Relaxed structures from a DFT study of Pt on Zr's site in ZrO2 (P42/nmc)

They can include metastable forms and reference structures, such as a clean host or a free molecule. Learned potentials proposed many of the starting structures, and made any amorphous part.

A periodic cell (O40PtZr19, charge +4, atomic moments summing to 1.8 μB), relaxed in r2SCAN:
60
Lattice="3.6008 7.2017 -5.2272 3.6008 7.2017 5.2272 7.2017 -3.6008 -5.2272" pbc="T T T"
O 9.844 2.799 -8.003
O 9.999 6.119 -7.979
O 8.052 4.48 -7.612
Zr 6.269 4.35 -6.6
Zr 9.889 4.434 -6.531
O 6.244 6.273 -5.622
O 6.241 2.668 -5.419
O 10.03 2.681 -5.404
O 13.419 9.964 -5.439
O 10.006 6.211 -5.345
O 8.176 4.448 -5.059
O 4.354 4.477 -5.06
O 8.091 0.921 -5.04
O 8.121 8.033 -4.982
O 11.816 8.044 -4.989
O 6.285 6.205 -4.146
Zr 8.355 6.232 -3.964
Zr 4.22 6.296 -4.024
Zr 8.034 9.856 -3.971
Zr 8.145 -0.87 -3.94
Zr 8.1 2.677 -3.928
Zr 4.577 2.762 -3.939
Zr 11.629 9.858 -3.928
Zr 11.747 6.324 -3.849
O 6.303 10.241 -3.031
O 2.786 2.684 -2.917
O 9.859 2.737 -2.808
O 6.316 2.786 -2.833
O 9.813 9.796 -2.801
O 9.97 6.426 -2.745
O 4.623 0.852 -2.377
O 8.021 0.955 -2.406
O 4.566 4.656 -2.44
O 8.062 4.704 -2.397
O 11.761 8.129 -2.373
O 8.143 11.805 -2.401
O 4.778 8.007 -2.256
O 7.843 8.018 -2.267
Zr 2.756 0.979 -1.453
Zr 6.273 11.774 -1.419
Zr 6.323 4.276 -1.299
Zr 2.783 4.541 -1.314
Zr 9.942 8.084 -1.297
Zr 6.343 0.785 -1.249
Zr 9.89 4.581 -1.248
Pt 6.312 8.062 -0.996
O 6.27 6.258 -0.67
O 6.323 9.864 -0.49
O 2.745 2.703 -0.33
O 6.364 2.567 -0.191
O 9.806 6.361 -0.147
O 4.622 4.46 0.214
O 0.812 0.942 0.27
O 7.984 4.507 0.252
O 4.755 8.077 0.318
O 7.884 8.08 0.309
Zr 4.46 6.231 1.373
Zr 8.204 6.24 1.41
O 6.326 6.387 2.283
O 4.47 8.159 2.88

A periodic cell (O96PtZr47, charge +4, atomic moments summing to 1.8 μB), relaxed in r2SCAN:
144
Lattice="0 -7.2017 10.4544 7.2017 -10.8025 0 7.2017 10.8025 0" pbc="T T T"
O 4.519 -2.695 0.226
O 8.069 8.103 0.23
O 4.484 -6.291 0.295
O 8.095 -6.258 0.252
O 8.082 -2.677 0.277
O 11.733 -2.672 0.279
O 0.856 0.946 0.3
O 4.526 0.94 0.29
O 8.095 0.906 0.292
O 11.708 0.909 0.29
O 4.511 4.536 0.255
O 8.106 4.506 0.296
O 2.698 -0.904 1.184
Zr 8.14 -8.03 1.303
Zr 4.494 -4.494 1.28
Zr 8.045 -4.47 1.329
Zr 11.753 -4.473 1.322
Zr 0.638 -0.894 1.262
Zr 4.762 -0.896 1.264
Zr 8.15 -0.895 1.306
Zr 11.654 -0.891 1.304
Zr 4.457 2.764 1.298
Zr 8.102 6.308 1.281
Zr 8.066 2.694 1.359
Zr 11.737 2.698 1.357
O 9.902 -7.696 2.225
O 9.899 -4.468 2.332
O 6.386 -8.198 2.411
O 2.7 -4.497 2.405
O 6.218 -4.326 2.374
O 6.379 -0.778 2.446
O 9.903 -0.847 2.384
O 13.424 -0.782 2.445
O 6.211 2.602 2.406
O 9.903 2.74 2.381
O 6.38 6.456 2.382
O 4.544 -6.341 2.907
O 8.012 -6.144 2.885
O 8.09 -2.653 2.902
O 11.712 -2.661 2.899
O 0.98 -2.476 2.857
O 4.415 -2.463 2.857
O 8.111 0.988 2.924
O 11.691 0.989 2.922
O 8.06 4.453 2.911
O 4.584 4.664 2.891
O 8.357 -9.942 2.994
O 4.239 0.854 2.991
Zr 9.902 -6.145 3.815
Zr 6.295 -9.881 3.949
Zr 2.7 -6.418 3.917
Zr 2.7 -2.944 3.933
Zr 6.274 -2.683 3.943
Zr 13.528 -2.689 3.938
Zr 9.904 -2.649 3.916
Zr 9.9 0.91 3.938
Zr 6.3 -6.316 3.999
Zr 6.302 0.925 3.952
Zr 6.3 4.493 3.992
Pt 2.698 0.892 4.266
O 2.686 -0.936 4.511
O 9.904 -8.092 4.708
O 6.432 -11.676 5.024
O 6.421 -8.124 5.04
O 2.703 -4.655 5.012
O 6.268 -4.49 4.99
O 13.531 -4.493 4.997
O 9.896 -4.396 4.98
O 6.173 -0.868 5.029
O 9.898 -0.875 5.013
O 6.171 2.683 5.034
O 9.907 2.661 5.058
O 4.59 -9.904 5.49
O 4.562 -6.363 5.528
O 8.178 -6.281 5.507
O 11.614 -6.278 5.51
O 1.009 -2.74 5.486
O 4.392 -2.732 5.486
O 8.015 -2.661 5.499
O 11.777 -2.664 5.495
O 8.012 0.905 5.494
O 8.047 4.438 5.53
O 8.343 -9.912 5.573
O 4.259 0.887 5.569
Zr 8.119 -4.465 6.542
Zr 11.697 -4.469 6.546
Zr 8.024 -11.776 6.594
Zr 4.491 -8.129 6.598
Zr 8.047 -8.035 6.612
Zr 11.759 -8.037 6.612
Zr 0.885 -4.552 6.556
Zr 4.524 -4.546 6.552
Zr 4.585 -0.969 6.604
Zr 8.106 -0.89 6.551
Zr 11.702 -0.894 6.551
Zr 8.118 2.674 6.608
O 9.902 -11.737 7.454
O 9.902 -8.109 7.518
O 6.277 -11.707 7.639
O 2.704 -4.503 7.594
O 6.323 -4.512 7.607
O 9.906 -4.515 7.607
O 13.49 -4.509 7.613
O 6.332 -0.9 7.646
O 9.905 -0.863 7.605
O 6.323 2.703 7.65
O 2.706 -8.093 7.689
O 6.282 -8.096 7.655
O 8.081 -13.484 8.098
O 4.501 -9.913 8.093
O 8.08 -9.92 8.116
O 0.904 -6.266 8.131
O 4.506 -6.262 8.125
O 8.102 -6.333 8.128
O 11.71 -6.33 8.126
O 4.527 -2.682 8.099
O 8.126 -2.701 8.12
O 11.684 -2.698 8.118
O 4.525 0.878 8.116
O 8.108 0.889 8.099
Zr 2.707 -10.016 9.107
Zr 9.902 -9.888 9.108
Zr 2.711 -6.16 9.116
Zr 2.703 -2.639 9.129
Zr 6.286 -13.498 9.171
Zr 6.298 -9.919 9.171
Zr 9.907 -6.284 9.166
Zr 6.308 -6.249 9.183
Zr 13.508 -6.246 9.19
Zr 9.905 -2.753 9.187
Zr 6.324 -2.701 9.174
Zr 6.308 0.881 9.177
O 9.916 -11.662 10.141
O 6.264 -15.267 10.235
O 6.291 -11.706 10.234
O 2.686 -8.085 10.167
O 6.304 -8.091 10.247
O 9.906 -8.103 10.196
O 13.501 -8.088 10.245
O 6.332 -4.475 10.233
O 9.902 -4.516 10.232
O 2.698 -4.45 10.174
O 6.306 -0.91 10.237
O 9.899 -0.916 10.22

A periodic cell (O96PtZr47, charge -4), relaxed in r2SCAN:
144
Lattice="0 -7.2017 10.4544 7.2017 -10.8025 0 7.2017 10.8025 0" pbc="T T T"
O 4.461 0.903 0.13
O 8.045 -6.271 0.209
O 4.542 4.521 0.245
O 8.12 8.081 0.239
O 4.576 -6.293 0.293
O 4.514 -2.657 0.26
O 8.108 -2.655 0.313
O 11.649 -2.7 0.283
O 8.12 0.936 0.266
O 11.703 0.909 0.285
O 8.095 4.51 0.266
O 0.938 0.916 0.369
Zr 4.56 2.645 1.24
Zr 8.108 -8.023 1.27
Zr 4.492 -4.452 1.278
Zr 8.07 -4.466 1.301
Zr 0.91 -0.913 1.335
Zr 8.084 -0.858 1.324
Zr 11.665 -0.89 1.299
Zr 4.461 -0.813 1.318
Zr 8.116 2.733 1.336
Zr 11.735 2.702 1.338
Zr 8.123 6.318 1.311
Zr 11.68 -4.511 1.361
O 9.978 -7.608 1.981
O 13.446 -1.211 2.184
O 2.727 -4.652 2.265
O 6.257 -4.452 2.309
O 2.728 -1.095 2.274
O 6.276 -0.994 2.319
O 9.878 -0.891 2.318
O 9.906 2.638 2.317
O 6.299 2.822 2.308
O 6.333 6.323 2.299
O 6.34 -8.191 2.369
O 9.844 -4.536 2.353
O 4.576 0.941 2.665
O 7.971 -6.221 2.784
O 4.512 -6.385 2.885
O 0.952 -2.781 2.884
O 4.471 -2.762 2.927
O 11.63 -2.842 2.91
O 8.106 -2.747 2.907
O 11.704 0.848 2.881
O 8.046 0.893 2.873
O 8.121 4.494 2.895
O 7.933 -10.406 3.036
O 4.535 4.685 2.977
Zr 9.8 -6.378 3.76
Zr 13.508 -2.707 3.837
Zr 6.272 -6.321 3.913
Zr 2.7 -6.197 3.926
Zr 6.288 -2.714 3.895
Zr 6.184 0.892 3.869
Zr 9.881 0.886 3.929
Zr 6.266 -9.883 4.016
Pt 9.124 -9.131 4.022
Zr 9.889 -2.827 3.983
Zr 2.692 -2.459 3.976
Zr 6.303 4.519 3.951
O 5.862 -11.782 4.769
O 10.411 -7.91 4.912
O 6.296 -4.537 4.93
O 13.585 -4.452 4.935
O 2.674 -4.353 4.894
O 9.865 -0.971 4.901
O 6.494 -0.918 4.878
O 6.503 2.674 4.88
O 9.899 2.747 4.898
O 6.078 -8.046 4.992
O 9.901 -4.663 4.988
O 2.678 -0.89 5.23
O 8.054 -6.412 5.442
O 7.972 -13.393 5.47
O 4.332 -9.893 5.531
O 4.385 -6.227 5.481
O 8.145 -2.805 5.531
O 4.608 -2.635 5.497
O 8.266 0.884 5.534
O 8.182 4.559 5.517
O 11.548 -2.806 5.555
O 4.827 0.866 5.572
O 12.116 -6.301 5.67
O 7.342 -10.085 5.88
Zr 8.029 -8.235 6.486
Zr 4.456 -8.064 6.489
Zr 11.719 -8.14 6.541
Zr 8.118 -4.617 6.503
Zr 0.877 -4.424 6.478
Zr 4.493 -4.447 6.501
Zr 8.113 -0.937 6.482
Zr 11.702 -0.934 6.469
Zr 4.472 -0.848 6.545
Zr 8.105 2.705 6.463
Zr 11.703 -4.546 6.569
Zr 8.187 -11.732 6.668
O 6.251 -11.92 7.535
O 9.855 -8.286 7.469
O 6.303 -4.569 7.526
O 2.694 -4.528 7.475
O 6.313 -0.972 7.545
O 9.902 -0.976 7.544
O 2.68 -8.123 7.559
O 6.266 -8.107 7.587
O 9.884 -4.601 7.585
O 13.518 -4.484 7.586
O 6.365 2.669 7.554
O 9.97 -11.671 7.742
O 4.487 -6.325 8.045
O 8.158 -13.496 8.091
O 4.508 -9.951 8.104
O 8.107 -6.362 8.089
O 0.881 -6.293 8.133
O 4.498 -2.763 8.104
O 8.097 -2.766 8.124
O 8.116 0.827 8.099
O 4.536 0.914 8.142
O 8.091 -9.992 8.22
O 11.675 -6.388 8.165
O 11.66 -2.825 8.161
Zr 6.285 -13.484 9.129
Zr 2.702 -9.889 9.121
Zr 2.691 -6.308 9.087
Zr 6.281 -6.292 9.079
Zr 13.499 -6.299 9.143
Zr 6.296 -2.665 9.139
Zr 9.878 -2.679 9.131
Zr 6.35 0.918 9.134
Zr 9.933 -9.899 9.193
Zr 6.27 -9.842 9.166
Zr 9.872 -6.246 9.174
Zr 2.732 -2.671 9.185
O 2.651 -4.508 10.048
O 6.305 -11.661 10.145
O 2.675 -8.096 10.146
O 9.9 -8.069 10.146
O 13.525 -8.088 10.136
O 6.286 -4.511 10.142
O 9.939 -0.891 10.149
O 6.318 -15.319 10.192
O 6.323 -8.054 10.178
O 9.921 -4.472 10.194
O 6.298 -0.879 10.154
O 9.877 -11.71 10.263

A periodic cell (O96PtZr47, charge -4), relaxed in r2SCAN:
144
Lattice="0 -7.2017 10.4544 7.2017 -10.8025 0 7.2017 10.8025 0" pbc="T T T"
O 4.5 0.817 0.125
O 8.054 8.036 0.218
O 7.808 -9.834 0.324
O 8.085 -6.345 0.261
O 4.411 -6.242 0.271
O 4.454 -2.675 0.255
O 8.143 -2.721 0.314
O 11.666 -2.718 0.308
O 8.104 0.892 0.279
O 11.664 0.869 0.277
O 4.52 4.443 0.293
O 8.068 4.486 0.271
Zr 0.853 -0.925 1.185
Zr 11.715 -4.574 1.327
Zr 4.503 -4.474 1.339
Zr 8.15 -4.545 1.331
Zr 4.584 -0.878 1.306
Zr 8.164 -0.921 1.333
Zr 11.728 -0.916 1.337
Zr 4.535 2.563 1.254
Zr 8.109 2.692 1.324
Zr 11.695 2.711 1.261
Zr 8.12 6.285 1.31
Zr 8.191 -8.116 1.431
O 6.262 -7.747 2.136
O 10.05 -7.704 2.235
O 2.777 -1.206 2.241
O 2.685 -4.472 2.309
O 6.326 -4.438 2.311
O 9.941 -4.304 2.307
O 6.335 -0.99 2.313
O 13.527 -0.757 2.337
O 9.892 2.753 2.322
O 6.287 2.851 2.303
O 6.323 6.348 2.311
O 9.939 -0.801 2.359
O 4.631 0.892 2.68
O 4.477 -6.163 2.901
O 8.16 -6.089 2.914
O 4.53 -2.767 2.941
O 0.879 -2.709 2.871
O 8.153 -2.651 2.923
O 11.748 -2.596 2.915
O 8.083 0.935 2.885
O 11.753 1.03 2.888
O 8.122 4.553 2.894
O 11.718 -6.057 3.01
Pt 1.927 0.468 3.052
O 8.024 -8.752 3.445
Zr 6.325 -6.33 3.857
Zr 2.718 -6.249 3.936
Zr 6.332 -2.737 3.913
Zr 13.535 -2.727 3.922
Zr 2.683 -2.586 3.941
Zr 6.24 0.873 3.903
Zr 9.936 0.885 3.922
Zr 6.313 4.498 3.917
Zr 6.369 -9.925 3.983
Zr 9.908 -6.51 3.985
Zr 9.942 -2.803 3.951
O 5.966 -8.065 4.85
O 6.335 -4.534 4.945
O 13.552 -4.502 4.947
O 2.691 -4.41 4.948
O 6.499 -0.926 4.89
O 9.927 -0.948 4.926
O 6.46 2.684 4.894
O 9.94 2.717 4.913
O 6.204 -11.766 4.957
O 9.912 -4.634 4.961
O 9.986 -8.081 5.231
O 2.729 -0.977 5.172
O 4.456 -9.955 5.512
O 8.009 -6.409 5.491
O 11.867 -6.369 5.542
O 4.401 -6.233 5.504
O 8.191 -2.781 5.526
O 11.656 -2.787 5.515
O 0.838 -2.685 5.499
O 4.654 -2.677 5.522
O 8.244 0.884 5.52
O 8.173 4.516 5.521
O 4.807 0.863 5.576
O 7.742 -9.921 5.71
Zr 4.532 -8.091 6.46
Zr 8.129 -4.58 6.503
Zr 11.711 -4.58 6.536
Zr 0.915 -4.492 6.516
Zr 4.536 -4.472 6.506
Zr 11.72 -0.953 6.505
Zr 4.446 -0.885 6.549
Zr 8.115 -0.932 6.492
Zr 8.105 2.678 6.496
Zr 8.164 -11.712 6.56
Zr 8.235 -8.163 6.573
Zr 11.679 -8.176 6.554
O 2.71 -8.105 7.533
O 6.331 -8.105 7.524
O 6.333 -4.544 7.549
O 13.518 -4.539 7.526
O 6.322 -0.958 7.542
O 6.305 -11.737 7.583
O 2.726 -4.521 7.559
O 9.913 -4.541 7.562
O 9.918 -0.923 7.554
O 6.334 2.686 7.561
O 9.912 -11.71 7.691
O 9.943 -8.197 7.726
O 4.538 -6.333 8.044
O 8.119 -13.54 8.114
O 4.51 -9.904 8.106
O 8.156 -6.352 8.105
O 0.91 -6.29 8.131
O 11.684 -6.333 8.121
O 4.495 -2.748 8.137
O 8.114 -2.737 8.124
O 11.705 -2.722 8.104
O 4.509 0.847 8.144
O 8.11 0.871 8.085
O 8.133 -9.939 8.194
Zr 2.754 -6.329 9.043
Zr 6.3 -13.49 9.142
Zr 2.705 -9.904 9.116
Zr 6.306 -9.929 9.124
Zr 6.335 -6.357 9.093
Zr 13.512 -6.3 9.145
Zr 6.313 -2.727 9.14
Zr 9.92 -2.69 9.138
Zr 6.328 0.852 9.122
Zr 9.927 -9.942 9.241
Zr 9.932 -6.328 9.195
Zr 2.7 -2.764 9.191
O 6.054 -15.282 10.047
O 2.539 -8.069 10.119
O 6.288 -4.563 10.144
O 6.242 -0.934 10.149
O 9.857 -0.888 10.145
O 9.91 -11.782 10.232
O 6.292 -11.7 10.186
O 13.472 -8.157 10.165
O 6.337 -8.133 10.158
O 2.686 -4.599 10.18
O 9.889 -4.505 10.168
O 9.883 -8.118 10.252

A periodic cell (O40PtZr19, charge -4), relaxed in r2SCAN:
60
Lattice="3.6008 7.2017 -5.2272 3.6008 7.2017 5.2272 7.2017 -3.6008 -5.2272" pbc="T T T"
O 9.888 2.558 -8.196
O 8.153 4.54 -7.6
Zr 9.939 4.557 -6.554
Zr 6.39 4.53 -6.501
O 6.593 2.708 -5.671
O 9.62 2.695 -5.669
O 9.774 6.404 -5.564
O 6.332 6.352 -5.472
O 13.55 9.83 -5.539
O 8.072 8.176 -4.981
O 8.173 0.815 -4.904
O 4.669 4.45 -4.931
O 8.032 4.588 -4.905
O 11.546 8.115 -4.948
O 5.253 0.928 -4.707
O 10.948 4.478 -4.703
Zr 8.104 2.7 -4.009
Zr 8.102 -1.013 -3.913
Zr 4.397 2.651 -3.909
Zr 4.539 6.269 -3.878
Zr 11.696 6.253 -3.947
Zr 8.104 6.415 -3.91
Zr 8.062 9.935 -3.878
Zr 11.703 9.899 -3.942
O 9.945 2.624 -2.958
O 6.265 2.778 -2.961
O 9.916 10.038 -2.969
O 6.322 -0.833 -2.882
O 6.329 6.074 -2.932
O 9.885 6.243 -2.882
O 6.273 10.129 -2.93
O 2.639 2.718 -2.796
O 4.404 8.054 -2.444
O 8.194 8.15 -2.439
O 11.653 8.067 -2.372
O 4.47 0.963 -2.334
O 8.07 1.052 -2.314
O 4.446 4.448 -2.314
O 8.141 4.357 -2.317
O 8.161 11.751 -2.315
Zr 6.291 4.487 -1.435
Zr 6.318 11.714 -1.431
Zr 2.703 0.901 -1.29
Zr 6.297 0.971 -1.333
Zr 9.913 4.432 -1.33
Zr 2.614 4.473 -1.275
Zr 9.864 8.051 -1.331
O 6.262 2.773 -0.312
O 10.03 6.203 -0.336
O 2.669 2.651 -0.245
Pt 6.301 8.097 -0.199
O 6.351 6.116 -0.145
O 6.258 10.082 -0.143
O 0.927 0.827 0.243
O 8.263 4.486 0.281
O 4.331 4.552 0.298
Zr 8.111 6.348 1.277
Zr 4.606 6.354 1.314
O 6.364 6.287 2.431
O 4.536 8.049 2.893

A periodic cell (O40PtZr19, charge -3, atomic moments summing to 0.9 μB), relaxed in r2SCAN:
60
Lattice="3.6008 7.2017 -5.2272 3.6008 7.2017 5.2272 7.2017 -3.6008 -5.2272" pbc="T T T"
O 9.864 2.292 -8.268
O 8.182 4.517 -7.501
Zr 6.383 4.558 -6.422
Zr 9.886 4.652 -6.392
O 9.628 2.742 -5.633
O 13.723 9.801 -5.568
O 6.427 2.707 -5.515
O 6.398 6.414 -5.445
O 9.809 6.482 -5.387
O 8.072 0.931 -4.973
O 11.786 8.055 -5.036
O 8.019 8.301 -5.047
O 4.875 4.515 -4.843
O 8.109 4.615 -4.837
Zr 8.106 -0.824 -4.002
Zr 4.514 2.675 -3.966
Zr 8.131 2.757 -3.919
Zr 4.532 6.273 -3.884
Zr 11.554 6.297 -3.864
Zr 8.034 6.541 -3.923
Zr 11.734 9.831 -3.944
Zr 8.249 9.957 -3.858
O 6.363 10.129 -3.112
O 9.974 2.586 -3.002
O 6.299 2.65 -2.887
O 6.369 6.034 -2.879
O 6.379 -0.906 -2.805
O 9.79 6.069 -2.845
O 10.014 9.998 -2.84
O 8.255 8.158 -2.54
O 8.089 0.974 -2.412
O 11.576 7.935 -2.392
O 4.539 0.906 -2.347
O 4.449 4.307 -2.293
O 8.239 11.764 -2.335
O 4.268 7.58 -2.227
O 8.116 4.163 -2.141
Zr 6.304 11.709 -1.45
Zr 6.332 1.002 -1.372
Zr 2.726 0.953 -1.34
Zr 9.92 4.453 -1.259
Zr 2.615 4.573 -1.324
Zr 6.242 4.554 -1.349
Zr 9.811 8.11 -1.252
Pt 5.568 8.818 -1.315
O 2.452 2.733 -0.468
O 6.866 10.069 -0.44
O 10.024 6.27 -0.28
O 6.369 2.75 -0.202
O 6.4 6.057 -0.01
O 4.349 4.513 0.247
O 0.943 0.887 0.402
O 8.447 4.428 0.416
O 4.245 8.037 0.442
O 8.38 8.028 0.353
Zr 8.142 6.265 1.325
Zr 4.678 6.249 1.37
O 6.242 9.713 2.123
O 6.406 6.33 2.473
O 4.511 7.994 2.96

A periodic cell (O40PtZr19, charge +6, atomic moments summing to 3.5 μB), relaxed in r2SCAN:
60
Lattice="3.6008 7.2017 -5.2272 3.6008 7.2017 5.2272 7.2017 -3.6008 -5.2272" pbc="T T T"
O 9.937 2.807 -8.093
O 7.95 4.413 -7.751
Zr 6.176 4.446 -6.642
Zr 9.637 4.462 -6.588
O 10.074 2.713 -5.452
O 6.187 6.183 -5.516
O 13.555 10.017 -5.486
O 6.314 2.77 -5.449
O 9.993 6.241 -5.383
O 8.137 0.987 -5.129
O 8.131 4.49 -5.117
O 11.918 8.074 -5.143
O 8.035 8.024 -4.995
Zr 4.395 6.069 -4.075
Zr 8.087 -0.756 -4.016
Zr 4.573 2.565 -3.952
Zr 8.046 2.719 -3.993
Zr 8.153 6.243 -3.992
Zr 8.093 9.811 -3.981
Zr 11.673 9.922 -3.944
Zr 11.699 6.546 -3.834
O 6.164 6.713 -3.042
O 2.77 2.712 -2.886
O 6.34 -1.096 -2.817
O 6.332 2.643 -2.793
O 9.832 2.697 -2.806
O 9.866 6.399 -2.8
O 6.23 9.61 -2.848
O 9.839 9.751 -2.847
O 7.992 11.611 -2.586
O 8.109 0.814 -2.526
O 4.599 4.555 -2.546
O 7.948 4.628 -2.539
O 11.779 8.154 -2.478
O 4.535 0.783 -2.351
O 8.065 8.021 -2.201
Pt 6.289 8.01 -1.588
O 4.494 8.067 -1.465
Zr 6.37 0.76 -1.364
Zr 2.799 4.503 -1.402
Zr 9.65 4.549 -1.407
Zr 6.254 11.864 -1.404
Zr 2.815 0.861 -1.265
Zr 6.273 4.311 -1.298
Zr 9.98 8.116 -1.258
O 6.332 6.438 -0.377
O 2.704 2.723 -0.25
O 6.362 2.542 -0.212
O 10.158 6.135 -0.235
O 6.426 9.305 -0.217
O 7.857 11.517 0.043
O 4.613 4.367 0.067
O 8.021 4.508 0.094
O 8.577 7.967 0.376
O 1.047 0.871 0.451
Zr 4.454 6.028 1.265
Zr 8.069 6.263 1.316
O 4.407 8.09 1.541
O 6.24 6.262 2.314
O 4.466 8.144 3.007

A periodic cell (O96PtZr47, charge +6, atomic moments summing to 3.5 μB), relaxed in r2SCAN:
144
Lattice="0 -7.2017 10.4544 7.2017 -10.8025 0 7.2017 10.8025 0" pbc="T T T"
O 8.064 -2.661 0.14
O 4.506 -6.333 0.224
O 8.097 -6.222 0.173
O 4.494 -2.724 0.219
O 11.691 -2.668 0.219
O 8.031 0.899 0.203
O 11.755 0.914 0.197
O 4.449 4.533 0.202
O 8.083 4.482 0.208
O 8.077 8.021 0.169
O 4.444 0.92 0.335
O 0.896 0.907 0.41
Zr 8.052 -7.981 1.2
Zr 8.084 -4.43 1.248
Zr 0.802 -1.013 1.179
Zr 4.514 2.778 1.238
Zr 4.475 -4.556 1.258
Zr 11.725 -4.469 1.256
Zr 4.55 -0.93 1.263
Zr 8.085 -0.88 1.262
Zr 11.69 -0.867 1.279
Zr 8.094 2.678 1.267
Zr 11.694 2.684 1.289
Zr 8.104 6.242 1.272
O 2.607 -0.511 2.236
O 9.909 -4.516 2.345
O 6.262 -4.43 2.331
O 9.88 -0.95 2.303
O 6.314 -0.854 2.35
O 6.275 2.6 2.348
O 9.887 2.784 2.324
O 6.318 6.362 2.342
O 9.859 -8.368 2.352
O 6.321 -8.242 2.37
O 2.691 -4.49 2.376
O 13.509 -0.725 2.36
O 8.112 -6.331 2.78
O 8.088 -2.714 2.792
O 0.953 -2.562 2.801
O 11.741 -2.64 2.836
O 4.413 -2.544 2.812
O 8.161 0.914 2.811
O 11.573 0.912 2.793
O 4.485 4.458 2.785
O 8.068 4.504 2.838
O 4.552 -6.323 2.852
O 4.514 0.792 3.095
Pt 2.719 0.851 3.635
O 8.101 -9.882 3.683
Zr 6.26 -2.753 3.812
Zr 9.895 -2.581 3.84
Zr 6.06 -9.896 3.926
Zr 2.694 -6.343 3.87
Zr 6.326 -6.329 3.907
Zr 9.913 -6.085 3.859
Zr 2.702 -2.814 3.937
Zr 13.513 -2.698 3.9
Zr 9.855 0.938 3.931
Zr 6.426 0.984 3.947
Zr 6.283 4.527 3.87
O 6.363 -4.5 4.923
O 13.444 -4.53 4.942
O 9.969 -4.351 4.919
O 2.736 -0.716 4.872
O 6.512 -11.661 4.985
O 10.078 -8.585 4.96
O 6.536 -8.132 4.995
O 2.837 -4.573 4.951
O 6.457 -0.949 4.98
O 9.944 -0.849 4.966
O 9.957 2.709 4.977
O 6.291 2.797 4.966
O 11.503 -6.347 5.423
O 8.306 -6.226 5.387
O 1 -2.835 5.395
O 4.473 -2.681 5.43
O 8.098 -2.617 5.402
O 8.098 0.955 5.44
O 4.578 -9.882 5.451
O 4.654 -6.349 5.5
O 11.836 -2.633 5.458
O 8.152 4.501 5.465
O 5.036 0.74 5.615
Zr 11.78 -8.13 6.522
Zr 4.489 -4.523 6.529
Zr 11.703 -4.491 6.478
Zr 8.091 -4.394 6.503
Zr 8.046 -11.988 6.57
O 8.066 -9.903 6.641
Zr 4.476 -8.083 6.589
Zr 8.053 -7.818 6.609
Zr 0.903 -4.592 6.584
Zr 4.476 -0.965 6.589
Zr 8.101 -0.852 6.557
Zr 11.691 -0.904 6.551
Zr 8.121 2.733 6.551
O 9.914 -8.063 7.507
O 9.9 -4.524 7.533
O 9.875 -11.758 7.563
O 6.279 -11.734 7.624
O 2.696 -8.093 7.602
O 6.274 -8.038 7.639
O 2.698 -4.469 7.58
O 6.311 -4.5 7.55
O 13.492 -4.528 7.564
O 6.309 -0.917 7.606
O 9.912 -0.906 7.582
O 6.335 2.703 7.593
O 8.069 -13.526 8.043
O 11.732 -6.327 8.035
O 8.11 -2.709 8.034
O 8.106 0.879 8.043
O 4.472 -9.898 8.064
O 8.088 -9.883 8.113
O 0.911 -6.287 8.144
O 4.458 -6.262 8.137
O 8.083 -6.27 8.059
O 4.509 -2.704 8.063
O 11.678 -2.73 8.059
O 4.492 0.91 8.073
Zr 6.256 -13.489 9.12
Zr 2.674 -9.935 9.132
Zr 9.94 -6.28 9.074
Zr 13.483 -6.293 9.148
Zr 2.709 -2.671 9.125
Zr 6.306 -2.694 9.107
Zr 9.899 -2.73 9.119
Zr 6.316 0.864 9.104
Zr 6.169 -9.905 9.195
Zr 9.999 -9.86 9.178
Zr 2.693 -6.3 9.229
Zr 6.27 -6.281 9.155
O 6.356 -15.279 10.193
O 6.256 -11.703 10.205
O 9.907 -11.654 10.185
O 2.663 -8.151 10.205
O 6.193 -8.093 10.214
O 9.92 -8.059 10.161
O 13.542 -8.129 10.185
O 2.656 -4.456 10.214
O 6.226 -4.476 10.192
O 9.894 -4.527 10.174
O 6.254 -0.916 10.191
O 9.916 -0.936 10.197

A periodic cell (O40PtZr19, charge -3, atomic moments summing to 0.9 μB), relaxed in r2SCAN:
60
Lattice="3.6008 7.2017 -5.2272 3.6008 7.2017 5.2272 7.2017 -3.6008 -5.2272" pbc="T T T"
O 9.914 2.74 -8.043
O 8.165 4.69 -7.498
Zr 6.347 4.474 -6.544
Zr 9.884 4.471 -6.418
O 6.563 2.679 -5.638
O 6.389 6.298 -5.58
O 9.81 6.386 -5.53
O 13.635 9.741 -5.459
O 9.809 2.671 -5.439
O 8.083 8.197 -5.086
O 4.691 4.39 -4.994
O 11.587 8.135 -4.965
O 8.156 0.884 -4.924
O 8.164 4.54 -4.848
O 4.613 8.011 -4.802
Zr 4.469 6.143 -3.96
Zr 8.139 6.457 -4.001
Zr 8.116 -0.921 -3.905
Zr 4.291 2.614 -3.927
Zr 8.057 2.701 -3.903
Zr 11.654 6.373 -3.932
Zr 8.12 9.914 -3.919
Zr 11.735 9.88 -3.909
O 6.35 6.009 -3.072
O 6.295 -0.561 -2.988
O 6.195 2.695 -2.974
O 9.954 10.136 -2.967
O 6.352 10.157 -2.971
O 9.898 2.666 -2.868
O 9.856 6.165 -2.876
O 2.544 2.627 -2.801
O 8.265 8.164 -2.581
O 4.405 0.976 -2.389
O 4.321 4.399 -2.442
O 11.644 8.126 -2.373
O 8.103 1.029 -2.294
O 8.144 11.78 -2.338
O 8.07 4.219 -2.194
O 4.333 8.583 -2.23
Zr 6.144 4.452 -1.452
Zr 6.256 0.953 -1.399
Zr 2.65 0.899 -1.302
Zr 9.842 4.393 -1.265
Pt 5.555 7.296 -1.302
Zr 9.808 8.035 -1.29
Zr 6.305 11.565 -1.346
Zr 2.591 4.503 -1.238
O 6.8 6.027 -0.359
O 2.664 2.699 -0.269
O 6.328 2.765 -0.305
O 10.063 6.246 -0.33
O 6.253 10 -0.087
O 4.487 4.537 0.199
O 8.34 8.129 0.27
O 8.517 4.432 0.455
O 4.252 8.135 0.46
Zr 8.126 6.308 1.282
Zr 4.427 6.276 1.359
O 6.291 6.374 2.223
O 4.46 7.959 3.013
